Crystal record: Ta5Nb3C8 (R-3m)

The starting structure is that of TaC (Fm-3m), with 3/8 of the Ta replaced by Nb in one ordered arrangement.

How was it computed?
Structure relaxed by PBEsol in a DFT program. Relaxed separately: the machine-learned potential MACE-MPA-0 and r2SCAN.

Computing times, on virtual CPUs of a shared Intel Xeon (Granite Rapids) server
Method | k-points | One run
PBEsol | 11×11×11 | 5.5 min on 1 CPU
r2SCAN | 11×11×11 | 2.7 min on 2 CPUs
MACE-MPA-0 | n/a | under 1 s on 1 CPU
One run is the wall time to compute the 16-atom cell from scratch, at fixed geometry with those k-points, plus any analysis of its bands, orbitals and charges, which differs between methods.

The density of states is a broadened average over interpolated bands, and can be 20% or more from the value at the Fermi level itself. The formation energy's elemental references include diamond-cubic C.

What does the calculation predict?
Formation energy (eV/atom): PBEsol gives −0.669, MACE-MPA-0 gives −0.607, r2SCAN gives −0.727
Volume per atom (Å³): PBEsol gives 10.97, MACE-MPA-0 gives 11.29, r2SCAN gives 11.16
Bulk modulus (GPa): MACE-MPA-0 gives 365
Density of states within 0.4 eV of E_F (states/eV per atom): PBEsol gives 0.33, r2SCAN gives 0.32

It has no band gap in PBEsol, and the states at the Fermi level are mainly Ta d, Nb d and C p.

What is known of its stability?
At 0 K, MACE-MPA-0 finds no imaginary vibration at the zone centre.

Where are the atoms?
data_Ta5Nb3C8
_symmetry_space_group_name_H-M 'R-3m'
_symmetry_Int_Tables_number 166
_cell_length_a 3.142
_cell_length_b 3.142
_cell_length_c 61.582
_cell_angle_alpha 90
_cell_angle_beta 90
_cell_angle_gamma 120
loop_
_atom_site_label
_atom_site_fract_x
_atom_site_fract_y
_atom_site_fract_z
C1 0 0 0.3123
C2 0 0 0.0625
C3 0 0 0.4372
C4 0 0 0.1872
Nb1 0 0 0
Nb2 0 0 0.1249
Ta1 0 0 0.3749
Ta2 0 0 0.2499
Ta3 0 0 0.5